Crystal record: CaRhGeSi2 (I4mm)

This crystal was derived from SrRhGeSi2 (I4mm) by replacing Sr by Ca.

How was it computed?
Structure relaxed by r2SCAN in our DFT code. Relaxed separately: the hybrid HSE06 (our DFT code).

Computing times, on virtual CPUs of a shared AMD EPYC server
Method | k-points | One run
r2SCAN (our DFT code) | 8×8×8 | 40 s on 1 CPU
r2SCAN+SOC (our DFT code) | 8×8×8 | 63 s on 1 CPU
SCAN+rVV10 (VASP) | 8×8×8 | not given
HSE06 (our DFT code) | 7×7×7 | 55 s on 2 CPUs
HSEsol (our DFT code) | 7×7×7 | 54 s on 2 CPUs
One run is the wall time to compute the 5-atom cell from scratch, at fixed geometry with those k-points, plus any analysis of its bands, orbitals and charges, which differs between methods.

The plasma energy is the unscreened one, from the bands' slopes on the Fermi surface, which was sampled on a fine grid of its own, and not on the k-mesh. It is not the plasmon's energy, which is shifted by transitions between bands. Among metals that have been measured, Drude fits to optical data mostly come within 10% of such values for simple and noble metals. They are up to about 40% lower for transition metals and their compounds, and lower still for strongly correlated ones. The mean over directions is a root mean square. The resistivity is only the part that phonons cause in a perfect, ordered crystal, by the Boltzmann equation with harmonic phonons and no thermal expansion. In tests, half of 74 compounds measured 1.1 to 2 times r2SCAN's value, or 1.2 to 2.1 times PBEsol's, in part from their defects. A quarter measured more, carbides often several times as much, and a few about a third less than was computed. The mean over directions is the inverse of the mean conductivity, and is near a polycrystal's value. HSE06 tends to make a metal's bands too wide and its moments too large, so a GGA is often nearer to measurement.

Where are the atoms?
The crystal is tetragonal (I4mm). Its primitive cell in extended XYZ format, in Å:
5
Lattice="-4.173 0 0 0 4.173 0 2.0865 -2.0865 -5.1047" pbc="T T T"
Si -2.086 0 -2.606
Si 0 2.086 -2.606
Ge 0 0 -4.193
Ca -2.086 2.086 -5.069
Rh -2.086 2.086 -1.54

What is known of its stability?
At 0 K, r2SCAN finds no imaginary vibration in a supercell of 135 atoms, though HSE06 finds it unstable against strain.

What does the calculation predict?
Property | r2SCAN | HSE06
Formation energy (eV/atom) | −0.621 | −0.652
Volume per atom (Å³) | 17.78 | 17.69
Resistivity from phonons at 300 K (mean over directions), in μΩ cm | 42.5 | n/a
Drude plasma energy (mean over directions), in eV | 4.30 | n/a

It has no band gap in r2SCAN. It has none in HSE06 or HSEsol either.